MgZn2Se3 (Pmm2)

MgZn2Se3 was derived from MgZn2O3 (Pmm2; itself made from ZnO by substitution) by replacing O by Se.

How was it computed?
PBE: plane-wave DFT (our DFT code), gave the structure
HSE06@PBE: hybrid DFT (GPAW), at the PBE geometry
SevenNet-0: machine-learned potential, relaxed for itself
r2SCAN: meta-GGA DFT (our DFT code), relaxed for itself

Computing times, on virtual CPUs of a shared Intel Xeon (Granite Rapids) server
Method | k-points | One run
PBE (our DFT code) | 6×2×5 | 3.2 min on 1 CPU
r2SCAN (our DFT code) | 6×2×5 | 95 s on 2 CPUs
HSE06@PBE (GPAW) | 4×1×3 | not given
SevenNet-0 | n/a | under 1 s on 1 CPU
One run is the wall time to compute the 12-atom cell from scratch, at fixed geometry with those k-points, plus any analysis of its bands, orbitals and charges, which differs between methods.

Where are the atoms?
data_MgZn2Se3
_symmetry_space_group_name_H-M 'Pmm2'
_symmetry_Int_Tables_number 25
_cell_length_a 4.111
_cell_length_b 12.354
_cell_length_c 5.826
_cell_angle_alpha 90
_cell_angle_beta 90
_cell_angle_gamma 90
loop_
_atom_site_label
_atom_site_fract_x
_atom_site_fract_y
_atom_site_fract_z
Se1 0 0.1606 0.7415
Se2 0.5 0 0.2422
Se3 0.5 0.3318 0.2663
Se4 0 0.5 0.7432
Mg1 0 0.3304 0.0015
Zn1 0.5 0.1621 0.4985
Zn2 0 0 0.9965
Zn3 0.5 0.5 0.5025

Mg has 4 Se at 2.57 to 2.59 Å; Zn has 4 Se at 2.48 to 2.51 Å.

What does the calculation predict?
Property | Method and value
Band gap (eV) | PBE gives 1.51, HSE06@PBE gives 2.46, r2SCAN gives 2.21
Formation energy (eV/atom) | PBE gives −0.880, SevenNet-0 gives −0.890, r2SCAN gives −1.041
Volume per atom (Å³) | PBE gives 24.66, SevenNet-0 gives 24.75, r2SCAN gives 23.89
Bulk modulus (GPa) | PBE gives 52, SevenNet-0 gives 53
Harmonic-mean electron mass (m_e) | PBE gives 0.125, r2SCAN gives 0.157
Harmonic-mean hole mass (m_e) | PBE gives 0.31, r2SCAN gives 0.37

In PBE the gap is direct; the valence edge is mainly Se p; the conduction edge is mainly Zn s and Se s.

What is known of its stability?
At 0 K, PBE finds no imaginary vibration at the zone centre.